Crystal record: V5Ni (Cmmm)

The starting structure is a calculated one from the Alexandria database (agm001193286).

How was it computed?
Structure relaxed by r2SCAN in our DFT code. Also run on that structure: the hybrid HSE06 (our DFT code). Relaxed separately: PBEsol (our DFT code) and the machine-learned potential MACE-MPA-0.

Computing times, on virtual CPUs of a shared AMD EPYC server
Method | k-points | One run
r2SCAN (our DFT code) | 10×10×14 | 2.4 min on 1 CPU
r2SCAN (VASP) | 10×10×14 | not given
PBEsol (our DFT code) | 10×10×14 | 61 s on 1 CPU
r2SCAN (our DFT code, second run) | 10×10×14 | 62 s on 1 CPU
v2-sregTM (VASP) | 10×10×14 | not given
HSE06 (our DFT code) | 10×10×13 | 1.9 min on 12 CPUs
MACE-MPA-0 | n/a | under 1 s on 1 CPU
One run is the wall time to compute the 6-atom cell from scratch, at fixed geometry with those k-points, plus any analysis of its bands, orbitals and charges, which differs between methods.

The properties listed below are for a state with no moment on Ni. HSE06 tends to make a metal's bands too wide and its moments too large, so a GGA is often nearer to measurement. The density of states is a broadened average over interpolated bands, and can be 20% or more from the value at the Fermi level itself.

Where are the atoms?
data_V5Ni
_symmetry_space_group_name_H-M 'Cmmm'
_symmetry_Int_Tables_number 65
_cell_length_a 4.234
_cell_length_b 12.069
_cell_length_c 2.979
_cell_angle_alpha 90
_cell_angle_beta 90
_cell_angle_gamma 90
loop_
_atom_site_label
_atom_site_fract_x
_atom_site_fract_y
_atom_site_fract_z
V1 0 0 0
V2 0 0.3311 0
V3 0 0.1632 0.5
Ni1 0 0.5 0.5

What is known of its stability?
At 0 K, PBEsol finds no imaginary vibration at the zone centre.

What does the calculation predict?
Property | r2SCAN | HSE06 | PBEsol | MACE-MPA-0
Formation energy (eV/atom) | −0.066 | n/a | −0.074 | −0.067
Volume per atom (Å³) | 12.69 | n/a | 12.43 | 12.92
Bulk modulus (GPa) | n/a | n/a | 206 | 190
Density of states at E_F (states/eV per atom) | 1.09 | 0.79 | 1.14 | n/a
Shear modulus (GPa) | n/a | n/a | 63 | 57
Debye temperature from elasticity (K) | n/a | n/a | 434 | 417
Highest phonon at Γ (cm⁻¹) | n/a | n/a | 305 | 252

It has no band gap in r2SCAN, and the states at the Fermi level are mainly V d. It has none in HSE06 either.